Relaxed structures from a DFT study of P on C's site in Si2CN4 (Aea2)

They can include metastable forms and reference structures, such as a clean host or a free molecule. Learned potentials proposed many of the starting structures, and made any amorphous part.

A periodic cell (11 C, 48 N, 1 P and 24 Si atoms, charge -2, net moment 1 μB), relaxed in DD-RSH-CAM:
84
Lattice="10.9346 0 0 5.4673 -6.963 -7.2743 5.4673 6.963 -7.2743" pbc="T T T"
C 16.415 0.021 -14.352
P 20.914 0.124 -13.925
C 19.688 0.067 -12.412
N 19.382 -1.111 -11.972
N 19.186 1.185 -12.001
N 13.923 -1.137 -11.882
C 13.681 0.031 -11.913
N 13.463 1.2 -11.882
Si 7.666 -4.103 -9.686
Si 13.144 -4.124 -9.697
Si 10.403 -2.797 -9.702
Si 15.889 -2.82 -9.681
Si 16.952 2.819 -9.698
Si 11.461 2.851 -9.704
Si 14.223 4.149 -9.694
Si 8.725 4.179 -9.695
N 10.76 -1.153 -9.474
N 16.209 -1.17 -9.491
C 10.932 0.026 -9.516
C 16.423 0.002 -9.493
N 11.123 1.204 -9.501
N 16.614 1.177 -9.437
N 17.103 -3.75 -8.904
N 11.643 -3.734 -8.937
N 8.91 -3.179 -8.92
N 14.38 -3.202 -8.933
N 7.513 3.222 -8.932
N 12.964 3.23 -8.943
N 10.232 3.785 -8.932
N 15.716 3.759 -8.94
Si 11.491 -4.12 -7.267
Si 8.741 -2.804 -7.254
Si 14.19 -2.786 -7.27
Si 7.675 2.839 -7.267
Si 13.118 2.828 -7.274
Si 10.401 4.169 -7.267
Si 5.936 -4.129 -7.2
Si 15.859 4.162 -7.233
N 11.128 -5.765 -7.076
N 13.713 -1.175 -7.141
C 8.257 0.026 -7.075
C 13.554 0.001 -7.137
N 8.094 1.206 -7.071
N 13.371 1.173 -7.1
N 10.753 5.808 -7.056
N 8.433 -1.152 -7.031
N 5.232 5.706 -6.834
N 5.478 -5.613 -6.744
N 7.499 -3.712 -6.503
N 12.98 -3.738 -6.517
N 10.25 -3.195 -6.503
N 15.717 -2.984 -6.518
N 6.173 3.151 -6.519
N 11.618 3.22 -6.507
N 14.363 3.658 -6.504
N 8.9 3.795 -6.505
Si 13.233 -4.239 -4.861
Si 7.659 -4.12 -4.852
Si 14.219 4.247 -4.878
Si 10.449 -2.839 -4.831
Si 4.924 -2.748 -4.829
Si 11.493 2.841 -4.831
Si 6.004 2.854 -4.846
Si 8.745 4.177 -4.837
N 10.781 -1.18 -4.617
C 5.488 0.042 -4.567
C 10.976 -0.002 -4.641
N 5.717 1.207 -4.593
N 11.17 1.177 -4.633
N 5.263 -1.125 -4.487
N 11.677 -3.801 -4.099
N 6.171 -3.697 -4.082
N 8.925 -3.208 -4.087
N 3.427 -3.141 -4.081
N 7.509 3.25 -4.083
N 12.977 3.258 -4.075
N 4.771 3.755 -4.073
N 10.238 3.755 -4.077
N 8.39 -1.165 -2.251
C 8.202 0.011 -2.258
N 7.993 1.186 -2.261
N 2.915 -1.146 -2.154
C 2.732 0.032 -2.203
N 2.566 1.211 -2.224

A periodic cell (11 C, 48 N, 1 P and 24 Si atoms, charge -3), relaxed in DD-RSH-CAM:
84
Lattice="10.9346 0 0 5.4673 -6.963 -7.2743 5.4673 6.963 -7.2743" pbc="T T T"
C 16.378 0.037 -14.321
P 20.702 0.052 -14.321
C 19.574 0.036 -12.673
N 19.143 1.155 -12.178
N 19.393 -1.129 -12.127
N 13.833 -1.195 -11.86
C 13.661 -0.012 -11.88
N 13.507 1.172 -11.844
Si 7.678 -4.108 -9.698
Si 10.429 -2.824 -9.69
Si 15.888 -2.832 -9.678
Si 11.465 2.848 -9.694
Si 16.966 2.786 -9.711
Si 8.723 4.147 -9.701
Si 13.208 -4.289 -9.588
Si 14.23 4.254 -9.618
N 16.252 -1.195 -9.514
C 10.921 0.016 -9.503
C 16.495 -0.033 -9.522
N 16.729 1.131 -9.473
N 11.087 1.198 -9.508
N 10.765 -1.167 -9.442
N 11.648 -3.776 -8.929
N 17.125 -3.746 -8.92
N 8.923 -3.207 -8.913
N 14.379 -3.143 -8.934
N 7.521 3.199 -8.923
N 12.955 3.234 -8.939
N 15.715 3.639 -8.943
N 10.228 3.785 -8.921
Si 11.485 -4.113 -7.261
Si 14.225 -2.775 -7.267
Si 7.675 2.813 -7.255
Si 13.098 2.807 -7.287
Si 15.853 4.098 -7.268
Si 10.384 4.177 -7.251
Si 5.895 -4.206 -7.245
Si 8.704 -2.859 -7.244
N 13.178 1.125 -7.173
C 8.211 -0.021 -7.07
C 13.551 -0.001 -7.123
N 8.082 1.165 -7.072
N 10.667 5.83 -7.051
N 11.121 -5.756 -7.003
N 16.173 -5.661 -7.049
N 8.345 -1.206 -7.028
N 13.9 -1.132 -7.039
N 16.044 5.678 -6.995
N 7.48 -3.821 -6.501
N 12.96 -3.662 -6.522
N 10.223 -3.203 -6.491
N 15.741 -3.039 -6.507
N 6.188 3.146 -6.488
N 11.622 3.256 -6.5
N 14.397 3.524 -6.497
N 8.895 3.76 -6.48
Si 13.223 -4.251 -4.904
Si 14.242 4.223 -4.919
Si 7.683 -4.133 -4.817
Si 4.934 -2.794 -4.828
Si 10.433 -2.835 -4.817
Si 6.024 2.812 -4.811
Si 11.499 2.852 -4.834
Si 8.717 4.11 -4.795
C 10.989 0.004 -4.65
N 10.815 -1.178 -4.633
C 5.463 -0.001 -4.553
N 5.649 1.171 -4.605
N 11.178 1.184 -4.648
N 5.257 -1.172 -4.464
N 11.677 -3.815 -4.11
N 6.171 -3.744 -4.083
N 3.439 -3.209 -4.078
N 8.909 -3.155 -4.059
N 12.991 3.263 -4.084
N 10.241 3.748 -4.073
N 4.79 3.758 -4.072
N 7.538 3.12 -4.028
N 2.895 -1.169 -2.214
C 2.724 0.012 -2.241
N 2.567 1.194 -2.245
N 8.506 -1.132 -1.974
N 8.117 1.154 -1.868
C 8.629 0.037 -1.432

A periodic cell (11 C, 48 N, 1 P and 24 Si atoms, net moment 1 μB), relaxed in DD-RSH-CAM:
84
Lattice="10.9346 0 0 5.4673 -6.963 -7.2743 5.4673 6.963 -7.2743" pbc="T T T"
C 16.405 0 -14.35
N 13.862 -1.154 -11.883
N 19.316 -1.201 -11.927
C 13.674 0.023 -11.928
C 19.136 -0.023 -11.928
N 13.495 1.201 -11.932
N 18.948 1.154 -11.887
Si 7.68 -4.127 -9.688
Si 13.149 -4.148 -9.694
Si 10.422 -2.819 -9.704
Si 15.869 -2.807 -9.695
Si 11.453 2.82 -9.704
Si 16.94 2.808 -9.695
Si 14.195 4.13 -9.687
Si 8.726 4.15 -9.694
N 10.774 -1.18 -9.505
N 16.178 -1.167 -9.472
C 10.938 0 -9.524
C 16.405 0.001 -9.491
N 11.101 1.181 -9.5
N 16.631 1.169 -9.465
N 11.647 -3.764 -8.935
N 17.119 -3.716 -8.935
N 8.921 -3.195 -8.937
N 14.379 -3.218 -8.929
N 7.495 3.221 -8.929
N 12.952 3.198 -8.938
N 15.69 3.717 -8.934
N 10.227 3.764 -8.936
Si 11.478 -4.151 -7.268
Si 6.017 -4.032 -7.254
Si 8.772 -2.792 -7.272
Si 14.189 -2.816 -7.268
Si 7.686 2.816 -7.269
Si 13.102 2.793 -7.274
Si 15.858 4.03 -7.253
Si 10.396 4.151 -7.269
N 11.113 -5.784 -7.053
N 8.464 -1.151 -7.064
N 13.759 -1.202 -7.069
C 8.286 0.025 -7.093
C 13.59 -0.025 -7.092
N 8.12 1.202 -7.081
N 13.409 1.151 -7.074
N 10.762 5.785 -7.058
N 5.671 -5.64 -6.892
N 5.272 5.638 -6.891
N 12.988 -3.794 -6.509
N 7.523 -3.68 -6.501
N 10.262 -3.197 -6.505
N 15.708 -3.1 -6.511
N 6.166 3.096 -6.511
N 11.612 3.197 -6.506
N 14.351 3.679 -6.502
N 8.887 3.795 -6.51
Si 7.674 -4.121 -4.85
Si 14.201 4.121 -4.85
Si 13.145 -4.17 -4.84
Si 4.929 -2.797 -4.83
Si 10.417 -2.817 -4.836
Si 6.011 2.797 -4.83
Si 11.457 2.819 -4.836
Si 8.729 4.17 -4.84
N 10.766 -1.179 -4.608
C 5.471 0.001 -4.571
C 10.938 0.001 -4.629
N 11.109 1.181 -4.602
N 5.247 -1.168 -4.548
N 5.695 1.169 -4.54
N 11.641 -3.771 -4.086
N 6.168 -3.743 -4.091
N 3.43 -3.213 -4.082
N 8.909 -3.195 -4.08
N 7.509 3.214 -4.082
N 12.964 3.197 -4.081
N 4.771 3.743 -4.091
N 10.232 3.772 -4.086
N 2.913 -1.167 -2.21
N 8.398 -1.186 -2.183
C 2.738 0.012 -2.227
C 8.203 -0.01 -2.227
N 2.544 1.189 -2.189
N 8.027 1.169 -2.216
P 10.937 -0.001 -0.315

A periodic cell (12 C, 48 N and 24 Si atoms), relaxed in DD-RSH-CAM:
84
Lattice="10.9346 0 0 5.4673 -6.963 -7.2743 5.4673 6.963 -7.2743" pbc="T T T"
C 10.945 -0.011 -14.344
C 16.405 0.008 -14.335
N 13.862 -1.179 -11.88
N 19.335 -1.166 -11.916
C 13.67 -0.003 -11.906
C 19.146 0.011 -11.918
N 13.476 1.173 -11.89
N 18.951 1.186 -11.891
Si 7.68 -4.141 -9.688
Si 13.143 -4.149 -9.684
Si 10.407 -2.818 -9.683
Si 15.876 -2.82 -9.682
Si 11.469 2.815 -9.679
Si 16.942 2.817 -9.688
Si 8.738 4.15 -9.686
Si 14.204 4.141 -9.682
N 10.741 -1.175 -9.478
C 10.937 0.001 -9.485
C 16.41 -0.005 -9.492
N 16.616 1.169 -9.494
N 16.204 -1.179 -9.45
N 11.132 1.176 -9.45
N 11.64 -3.76 -8.926
N 17.11 -3.761 -8.928
N 8.905 -3.201 -8.923
N 14.375 -3.21 -8.925
N 7.507 3.209 -8.926
N 12.974 3.199 -8.925
N 15.708 3.75 -8.925
N 10.238 3.762 -8.925
Si 6.003 -4.155 -7.263
Si 11.468 -4.139 -7.257
Si 8.731 -2.819 -7.257
Si 14.207 -2.818 -7.261
Si 7.682 2.817 -7.26
Si 13.142 2.816 -7.257
Si 15.88 4.134 -7.258
Si 10.409 4.153 -7.26
N 5.662 -5.796 -7.051
N 13.883 -1.173 -7.052
C 8.205 -0.002 -7.068
C 13.674 0 -7.061
N 8.048 1.18 -7.058
N 10.735 5.797 -7.051
N 11.14 -5.78 -7.029
N 8.361 -1.184 -7.038
N 13.465 1.173 -7.029
N 16.228 5.774 -7.048
N 7.506 -3.774 -6.504
N 12.972 -3.751 -6.501
N 10.238 -3.195 -6.501
N 15.706 -3.217 -6.503
N 6.175 3.188 -6.501
N 11.64 3.213 -6.5
N 8.908 3.764 -6.5
N 14.375 3.756 -6.499
Si 7.677 -4.148 -4.835
Si 13.143 -4.136 -4.836
Si 4.948 -2.824 -4.839
Si 10.405 -2.812 -4.835
Si 6.003 2.811 -4.832
Si 11.472 2.824 -4.835
Si 8.735 4.145 -4.832
Si 14.208 4.15 -4.836
N 5.291 -1.182 -4.638
N 10.724 -1.166 -4.627
C 5.476 -0.005 -4.64
C 10.937 0.007 -4.638
N 5.661 1.172 -4.602
N 11.148 1.18 -4.608
N 6.174 -3.766 -4.073
N 11.643 -3.746 -4.076
N 3.443 -3.198 -4.078
N 8.906 -3.206 -4.074
N 7.506 3.199 -4.076
N 12.973 3.212 -4.078
N 4.776 3.762 -4.077
N 10.24 3.763 -4.076
N 2.934 -1.172 -2.194
N 8.4 -1.18 -2.188
C 2.742 0.004 -2.219
C 8.205 -0.005 -2.211
N 2.55 1.18 -2.204
N 8.01 1.172 -2.194

A periodic cell (11 C, 48 N, 1 P and 24 Si atoms, charge +1), relaxed in HSE06:
84
Lattice="10.9346 0 0 5.4673 -6.963 -7.2743 5.4673 6.963 -7.2743" pbc="T T T"
C 16.389 0.014 -14.284
P 10.509 -0.155 -13.842
N 20.276 -0.479 -12.723
C 19.602 0.455 -12.249
N 13.808 -1.184 -11.819
C 13.644 0.004 -11.846
N 13.465 1.188 -11.817
N 18.929 1.292 -11.772
Si 13.127 -4.175 -9.665
Si 10.387 -2.836 -9.662
Si 15.844 -2.843 -9.664
Si 11.404 2.812 -9.695
Si 16.918 2.774 -9.709
Si 14.167 4.116 -9.684
Si 8.692 4.172 -9.66
Si 7.628 -4.146 -9.633
N 10.716 -1.195 -9.512
C 16.444 -0.055 -9.493
C 10.887 -0.007 -9.485
N 16.663 1.119 -9.546
N 16.242 -1.232 -9.398
N 11.047 1.178 -9.429
N 12.917 3.179 -8.954
N 11.608 -3.791 -8.923
N 17.045 -3.828 -8.907
N 8.865 -3.185 -8.931
N 14.333 -3.202 -8.922
N 7.48 3.179 -8.938
N 15.64 3.618 -8.947
N 10.203 3.781 -8.929
Si 8.688 -2.835 -7.251
Si 14.179 -2.791 -7.265
Si 7.693 2.775 -7.273
Si 13.064 2.795 -7.302
Si 15.926 3.998 -7.305
Si 10.365 4.171 -7.261
Si 5.931 -4.15 -7.213
Si 11.438 -4.138 -7.242
N 5.574 5.562 -7.215
C 8.237 -0.02 -7.054
N 8.18 1.177 -7.058
N 11.121 -5.768 -6.956
N 8.306 -1.214 -7
N 13.765 -1.173 -7.049
C 13.588 0.006 -7.042
N 13.405 1.189 -6.976
N 10.738 5.793 -7.006
N 5.456 -5.703 -6.804
N 7.474 -3.812 -6.512
N 12.954 -3.746 -6.504
N 10.209 -3.176 -6.511
N 15.692 -3.082 -6.51
N 6.154 2.997 -6.51
N 11.599 3.217 -6.507
N 14.362 3.7 -6.537
N 8.86 3.794 -6.502
Si 14.29 3.748 -4.885
Si 7.625 -4.155 -4.834
Si 13.077 -3.998 -4.826
Si 4.914 -2.794 -4.829
Si 10.338 -2.784 -4.841
Si 6.064 2.737 -4.824
Si 11.413 2.838 -4.846
Si 8.717 4.162 -4.828
N 10.688 -1.146 -4.606
C 10.909 0.03 -4.608
N 11.137 1.208 -4.562
N 5.343 -1.2 -4.509
C 5.488 -0.017 -4.501
N 5.628 1.172 -4.426
N 6.098 -3.809 -4.094
N 11.575 -3.722 -4.083
N 8.833 -3.164 -4.092
N 3.386 -3.101 -4.076
N 7.531 3.162 -4.069
N 12.935 3.265 -4.056
N 4.807 3.735 -4.087
N 10.228 3.796 -4.074
C 2.713 0.011 -2.176
N 2.565 1.2 -2.222
N 2.881 -1.169 -2.099
N 8.418 -1.209 -2.081
C 8.213 -0.027 -2.143
N 8.02 1.157 -2.137

A periodic cell (11 C, 48 N, 1 P and 24 Si atoms, charge +1), relaxed in DD-RSH-CAM:
84
Lattice="10.9346 0 0 5.4673 -6.963 -7.2743 5.4673 6.963 -7.2743" pbc="T T T"
C 16.404 0.013 -14.304
P 10.511 -0.127 -13.859
N 20.299 -0.383 -12.736
C 19.626 0.542 -12.277
N 13.845 -1.177 -11.859
C 13.644 -0.002 -11.874
N 13.431 1.169 -11.844
N 18.946 1.366 -11.812
Si 13.131 -4.174 -9.652
Si 15.849 -2.834 -9.656
Si 11.402 2.809 -9.685
Si 16.915 2.781 -9.699
Si 14.169 4.111 -9.668
Si 7.627 -4.164 -9.608
Si 10.384 -2.842 -9.649
N 16.67 1.122 -9.574
Si 8.694 4.175 -9.639
N 10.685 -1.192 -9.533
C 10.884 -0.014 -9.511
C 16.431 -0.041 -9.519
N 11.072 1.16 -9.467
N 16.206 -1.208 -9.432
N 11.62 -3.77 -8.906
N 17.062 -3.786 -8.886
N 8.873 -3.214 -8.911
N 14.35 -3.223 -8.906
N 7.472 3.193 -8.921
N 12.902 3.203 -8.931
N 15.633 3.602 -8.919
N 10.196 3.759 -8.907
Si 14.18 -2.79 -7.259
Si 7.699 2.775 -7.264
Si 13.056 2.786 -7.291
Si 15.915 3.987 -7.279
Si 5.935 -4.139 -7.203
Si 11.439 -4.135 -7.234
Si 8.689 -2.835 -7.24
Si 10.374 4.171 -7.248
N 5.507 5.557 -7.196
N 13.806 -1.163 -7.077
C 8.236 -0.022 -7.075
C 13.591 0 -7.077
N 8.15 1.166 -7.083
N 11.161 -5.779 -6.989
N 8.331 -1.208 -7.024
N 13.371 1.17 -7.026
N 10.729 5.803 -7.024
N 5.5 -5.706 -6.856
N 7.463 -3.778 -6.486
N 12.933 -3.694 -6.486
N 10.192 -3.211 -6.488
N 15.674 -3.117 -6.484
N 6.176 3.029 -6.49
N 11.606 3.225 -6.486
N 14.368 3.635 -6.501
N 8.88 3.769 -6.485
Si 14.298 3.628 -4.861
Si 7.616 -4.161 -4.82
Si 13.073 -3.94 -4.812
Si 4.913 -2.785 -4.815
Si 10.318 -2.79 -4.828
Si 6.082 2.741 -4.814
Si 11.409 2.816 -4.834
Si 8.728 4.159 -4.819
N 10.629 -1.143 -4.637
C 10.874 0.018 -4.637
N 11.125 1.185 -4.599
N 5.343 -1.186 -4.548
C 5.517 -0.017 -4.536
N 5.686 1.161 -4.467
N 6.1 -3.787 -4.075
N 11.577 -3.679 -4.061
N 8.831 -3.196 -4.067
N 3.391 -3.071 -4.054
N 4.8 3.682 -4.059
N 10.229 3.772 -4.057
N 7.528 3.19 -4.047
N 12.935 3.197 -4.037
C 8.211 -0.029 -2.168
N 7.991 1.144 -2.162
N 2.541 1.181 -2.181
N 2.888 -1.17 -2.065
N 8.44 -1.2 -2.117
C 2.704 0.001 -2.137

A periodic cell (11 C, 48 N, 1 P and 24 Si atoms, charge +1), relaxed in r2SCAN:
84
Lattice="10.9346 0 0 5.4673 -6.963 -7.2743 5.4673 6.963 -7.2743" pbc="T T T"
C 16.388 0.016 -14.281
P 10.525 -0.156 -13.847
N 20.292 -0.476 -12.71
C 19.619 0.461 -12.233
N 13.798 -1.197 -11.809
C 13.637 -0.002 -11.841
N 13.462 1.188 -11.805
N 18.938 1.301 -11.745
Si 13.128 -4.174 -9.667
Si 10.384 -2.841 -9.665
Si 15.848 -2.841 -9.671
Si 11.401 2.812 -9.702
Si 16.918 2.776 -9.718
Si 14.169 4.107 -9.688
Si 8.691 4.17 -9.67
Si 7.63 -4.146 -9.645
N 10.716 -1.204 -9.502
C 16.447 -0.052 -9.483
C 10.883 -0.009 -9.479
N 16.66 1.129 -9.53
N 16.256 -1.237 -9.384
N 11.035 1.184 -9.417
N 12.916 3.172 -8.958
N 11.604 -3.799 -8.929
N 17.045 -3.832 -8.918
N 8.858 -3.177 -8.936
N 14.333 -3.189 -8.929
N 7.477 3.18 -8.944
N 15.647 3.622 -8.948
N 10.204 3.791 -8.938
Si 8.688 -2.833 -7.254
Si 14.178 -2.792 -7.268
Si 7.69 2.778 -7.279
Si 13.057 2.797 -7.304
Si 15.92 3.996 -7.305
Si 10.361 4.171 -7.269
Si 5.94 -4.152 -7.222
Si 11.44 -4.134 -7.247
N 5.584 5.552 -7.22
N 8.299 -1.217 -6.989
N 13.757 -1.18 -7.036
C 8.238 -0.016 -7.048
C 13.588 0.007 -7.036
N 8.189 1.188 -7.048
N 13.411 1.198 -6.965
N 10.745 5.788 -6.998
N 11.114 -5.759 -6.946
N 5.457 -5.702 -6.803
N 7.482 -3.818 -6.515
N 12.958 -3.753 -6.505
N 10.211 -3.169 -6.515
N 15.696 -3.083 -6.523
N 6.148 2.991 -6.516
N 11.587 3.207 -6.516
N 14.355 3.703 -6.547
N 8.853 3.804 -6.511
Si 11.416 2.837 -4.852
Si 14.293 3.745 -4.895
Si 7.617 -4.157 -4.835
Si 13.077 -3.994 -4.825
Si 4.912 -2.792 -4.84
Si 10.329 -2.785 -4.843
Si 6.058 2.743 -4.826
Si 8.716 4.155 -4.832
N 10.696 -1.156 -4.596
C 10.912 0.027 -4.602
N 11.132 1.213 -4.551
N 5.353 -1.204 -4.5
C 5.487 -0.013 -4.496
N 5.619 1.183 -4.412
N 6.086 -3.814 -4.103
N 11.567 -3.727 -4.095
N 8.822 -3.16 -4.099
N 3.383 -3.089 -4.088
N 7.531 3.154 -4.073
N 12.942 3.259 -4.069
N 4.804 3.739 -4.089
N 10.233 3.803 -4.084
C 2.712 0.01 -2.181
N 2.574 1.206 -2.223
N 2.872 -1.178 -2.095
N 8.421 -1.219 -2.072
C 8.218 -0.031 -2.139
N 8.03 1.161 -2.127

A periodic cell (11 C, 48 N, 1 P and 24 Si atoms, charge -2, atomic moments summing to 0.5 μB), relaxed in r2SCAN:
84
Lattice="10.9346 0 0 5.4673 -6.963 -7.2743 5.4673 6.963 -7.2743" pbc="T T T"
C 16.385 -0.021 -14.332
P 11.924 -0.116 -13.929
C 13.13 -0.062 -12.375
N 13.602 -1.193 -11.933
C 19.12 -0.031 -11.885
N 13.475 1.118 -11.927
N 19.318 -1.218 -11.845
N 18.895 1.153 -11.843
Si 13.142 -4.181 -9.713
Si 7.645 -4.145 -9.711
Si 10.407 -2.857 -9.723
Si 15.852 -2.821 -9.711
Si 11.468 2.793 -9.718
Si 16.913 2.828 -9.699
Si 8.73 4.122 -9.716
Si 14.2 4.102 -9.703
N 10.778 -1.225 -9.478
C 10.936 -0.03 -9.499
C 16.383 -0.002 -9.47
N 16.564 1.19 -9.464
N 16.228 -1.196 -9.397
N 11.075 1.167 -9.444
N 11.623 -3.812 -8.957
N 17.07 -3.8 -8.964
N 8.889 -3.195 -8.969
N 14.343 -3.198 -8.958
N 7.497 3.187 -8.958
N 10.239 3.754 -8.96
N 12.973 3.147 -8.944
N 15.711 3.786 -8.931
Si 6 -4.186 -7.251
Si 11.467 -4.167 -7.281
Si 8.747 -2.824 -7.29
Si 14.195 -2.842 -7.284
Si 7.671 2.794 -7.284
Si 13.128 2.805 -7.267
Si 10.373 4.117 -7.282
Si 15.932 4.137 -7.219
N 8.466 -1.18 -7.056
C 8.324 0.011 -7.112
N 8.215 1.208 -7.115
N 11.081 -5.79 -7.024
N 13.733 -1.227 -7.036
C 13.608 -0.028 -7.046
N 13.468 1.168 -6.988
N 10.771 5.747 -7.049
N 5.648 -5.724 -6.813
N 5.5 5.602 -6.733
N 15.714 -3.129 -6.552
N 12.985 -3.827 -6.531
N 7.511 -3.693 -6.534
N 10.263 -3.189 -6.535
N 6.125 2.944 -6.549
N 11.603 3.168 -6.528
N 14.358 3.748 -6.533
N 8.866 3.78 -6.541
Si 7.655 -4.248 -4.892
Si 13.122 -4.175 -4.854
Si 4.933 -2.86 -4.867
Si 10.372 -2.838 -4.851
Si 14.212 4.119 -4.869
Si 8.637 4.236 -4.868
Si 6.011 2.743 -4.849
Si 11.419 2.844 -4.846
N 5.253 -1.228 -4.568
N 10.717 -1.189 -4.607
C 10.884 0.007 -4.621
N 11.05 1.203 -4.583
C 5.451 -0.043 -4.542
N 5.644 1.141 -4.437
N 6.155 -3.783 -4.099
N 11.62 -3.769 -4.103
N 3.418 -3.23 -4.111
N 8.877 -3.235 -4.102
N 7.525 3.106 -4.111
N 12.953 3.188 -4.114
N 4.775 3.713 -4.11
N 10.204 3.832 -4.124
N 2.928 -1.199 -2.24
N 8.314 -1.232 -2.199
C 2.747 -0.007 -2.245
C 8.188 -0.034 -2.179
N 2.594 1.189 -2.238
N 8.041 1.162 -2.114
